Computed properties of Hf5ScAu8 (Amm2)

This crystal was built from Sc3Cu4 (I4/mmm) by replacing Cu by Au, then replacing 83.3% of the Sc by Hf in an ordered pattern.

The geometry is from r2SCAN (500 eV cutoff) under symmetry constraints. Values from the hybrid HSE06 and PBEsol follow a separate relaxation.

Computing times, on virtual CPUs of a shared AMD EPYC server
Method | k-points | One run
r2SCAN | 7×7×7 | 3.2 min on 2 CPUs
PBEsol | 7×7×7 | 2.9 min on 2 CPUs
r2SCAN+SOC | 7×7×7 | 2.9 min on 8 CPUs
HSE06 | 7×7×7 | 2.1 min on 16 CPUs
One run is the wall time to compute the 14-atom cell from scratch, at fixed geometry with those k-points, plus any analysis of its bands, orbitals and charges, which differs between methods.

HSE06 tends to make a metal's bands too wide and its moments too large, so a GGA is often nearer to measurement. The density of states is a broadened average over interpolated bands, and can be 20% or more from the value at the Fermi level itself. A review of the runs doubts the density of states, as the average over energy may be far from the value at the Fermi level itself, and can even change the other way.

Property | Method and value
Formation energy (eV/atom) | r2SCAN gives −0.603, HSE06 gives −0.580, PBEsol gives −0.596
Volume per atom (Å³) | r2SCAN gives 18.94, HSE06 gives 19.02, PBEsol gives 18.51
Density of states within 0.4 eV of E_F (states/eV per atom) | r2SCAN gives 0.55, HSE06 gives 0.41, PBEsol gives 0.62

It has no band gap in r2SCAN. It has none in HSE06 either.

At 0 K, the machine-learned potential PET-OMAD-S finds no imaginary vibration in a supercell of 56 atoms. Its r2SCAN energy of mixing from Sc3Au4 and Hf3Au4 in the I4/mmm structure is +29 meV/atom.

The crystal is orthorhombic, Amm2 (No. 38), with a = 4.985 Å, b = 4.985 Å, c = 21.343 Å. Its sites are Hf 2a (0, 0, 0.9999), 2b (1/2, 0, 0.4998), 2a (0, 0, 0.7063), 2b (1/2, 0, 0.2064), 2a (0, 0, 0.2939); Sc 2b (1/2, 0, 0.7943); Au 2a (0, 0, 0.8593), 2b (1/2, 0, 0.3594), 2b (1/2, 0, 0.6404), 2a (0, 0, 0.1397), 2a (0, 0, 0.5675), 2b (1/2, 0, 0.0680), 2b (1/2, 0, 0.9329), 2a (0, 0, 0.4322).